Crystal record: Ba2HfOS3 (Immm)

The starting structure is a calculated one from the Alexandria database (agm004759725).

How was it computed?
r2SCAN: meta-GGA DFT (our DFT code), gave the structure
HSE06: hybrid DFT (our DFT code), relaxed for itself
PBEsol: plane-wave DFT (VASP), relaxed for itself

Computing times, on virtual CPUs of a shared AMD EPYC server
Method | k-points | One run
r2SCAN (our DFT code) | 6×6×6 | 62 s on 1 CPU
PBEsol (VASP) | 6×6×6 | not given
r2SCAN+D3(BJ) (our DFT code) | 6×6×6 | 31 s on 1 CPU
MS-PBEl (VASP) | 6×6×6 | not given
DD-PBE0 (our DFT code) | 4×4×4 | 44 s on 2 CPUs
HSE06 (our DFT code) | 4×4×4 | 47 s on 2 CPUs
One run is the wall time to compute the 7-atom cell from scratch, at fixed geometry with those k-points, plus any analysis of its bands, orbitals and charges, which differs between methods. One run of DD-PBE0 (our DFT code) leaves out the run for its permittivity. Semilocal runs correct the energies, forces and stresses of HSE06 (our DFT code) for a coarse k-mesh, and a single run's time leaves them out.

The formation energy's elemental references include the S8 molecule. The HSE06 k-mesh is coarse, which can put its gap about 0.05 eV off.

What does the calculation predict?
Band gap (eV): r2SCAN gives 2.03, HSE06 gives 2.62, PBEsol gives 1.55
Formation energy (eV/atom): r2SCAN gives −2.606, HSE06 gives −2.469, PBEsol gives −2.372
Volume per atom (Å³): r2SCAN gives 24.25, HSE06 gives 24.16, PBEsol gives 23.39
Bulk modulus (GPa): HSE06 gives 73, PBEsol gives 77
Harmonic-mean electron mass (m_e): r2SCAN gives 0.607, HSE06 gives 0.570, PBEsol gives 0.562
Harmonic-mean hole mass (m_e): r2SCAN gives 0.66, HSE06 gives 0.63, PBEsol gives 0.60

In r2SCAN the gap is direct; the valence edge is mainly S p; the conduction edge is mainly Hf d and Ba d.

What is known of its stability?
At 0 K, r2SCAN finds a vibration that is very soft or unstable, though HSE06 finds no imaginary vibration at the zone centre.

Where are the atoms?
data_Ba2HfOS3
_symmetry_space_group_name_H-M 'Immm'
_symmetry_Int_Tables_number 71
_cell_length_a 4.142
_cell_length_b 5.037
_cell_length_c 16.273
_cell_angle_alpha 90
_cell_angle_beta 90
_cell_angle_gamma 90
loop_
_atom_site_label
_atom_site_fract_x
_atom_site_fract_y
_atom_site_fract_z
O1 0.5 0 0
S1 0 0.5 0
S2 0 0 0.16
Ba1 0 0 0.3543
Hf1 0 0 0

Ba has 7 S at 3.15 to 3.27 Å; Hf has 2 O at 2.07 and 4 S at 2.52 to 2.60 Å.